Monoclinic Nb4W2C3 from first principles

Nb4W2C3 was built from Nb4V2C3 (C2/m; itself made from Nb2C by substitution) by replacing V by W.

Method
We optimised the atoms and lattice with plane-wave r2SCAN in our DFT code, keeping the symmetry. For comparison we relaxed it with the machine-learned potential PET-OMAD-S.

Computing times, on virtual CPUs of a shared Intel Xeon (Granite Rapids) server
Method | k-points | One run
r2SCAN (our DFT code) | 10×6×10 | 4.5 min on 2 CPUs
r2SCAN (VASP) | 10×6×10 | not given
LAK (VASP) | 10×6×10 | not given
PET-OMAD-S | n/a | under 1 s on 1 CPU
One run is the wall time to compute the 9-atom cell from scratch, at fixed geometry with those k-points, plus any analysis of its bands, orbitals and charges, which differs between methods.

The density of states is a broadened average over interpolated bands, and can be 20% or more from the value at the Fermi level itself. The formation energy's elemental references include diamond-cubic C.

Properties
Method | Formation energy (eV/atom) | Volume per atom (Å³) | Bulk modulus (GPa) | Density of states at E_F (states/eV per atom)
r2SCAN | −0.439 | 13.50 | n/a | 0.41
PET-OMAD-S | −0.387 | 13.27 | 227 | n/a

It has no band gap in r2SCAN, and the states at the Fermi level are mainly Nb d and W d.

Stability
At 0 K, PET-OMAD-S finds no imaginary vibration in a supercell of 72 atoms.

Structure
data_Nb4W2C3
_symmetry_space_group_name_H-M 'C2/m'
_symmetry_Int_Tables_number 12
_cell_length_a 16.169
_cell_length_b 3.1
_cell_length_c 4.846
_cell_angle_alpha 90
_cell_angle_beta 90.16
_cell_angle_gamma 90
loop_
_atom_site_label
_atom_site_fract_x
_atom_site_fract_y
_atom_site_fract_z
C1 0.831 0 0.0075
C2 0 0.5 0
W1 0.2767 0 0.2498
Nb1 0.6144 0 0.2492
Nb2 0.0561 0 0.7462